Relaxed structures: NbW4C5

In NbW4C5, every Nb atom was replaced by V, Zr, Hf or Ta. Each began in the structure of NbW4C5, and the atoms and the lattice relaxed within its symmetry.

NbW4C5 (P-6m2), relaxed in PBEsol (VASP):
{"group": "P-6m2", "cell": {"a": 2.921, "c": 14.198}, "sites": [["C", "1f", "2/3", "1/3", 0.5], ["C", "2i", "2/3", "1/3", 0.1054], ["C", "2i", "2/3", "1/3", 0.3018], ["Nb", "1a", 0, 0, 0], ["W", "2g", 0, 0, 0.2012], ["W", "2g", 0, 0, 0.4004]]}

ZrW4C5 (P-6m2), held on the lattice of NbW4C5, relaxed in PBEsol (VASP):
{"group": "P-6m2", "cell": {"a": 2.921, "c": 14.198}, "sites": [["C", "1f", "2/3", "1/3", 0.5], ["C", "2i", "2/3", "1/3", 0.1121], ["C", "2i", "2/3", "1/3", 0.3044], ["W", "2g", 0, 0, 0.204], ["W", "2g", 0, 0, 0.4014], ["Zr", "1a", 0, 0, 0]]}
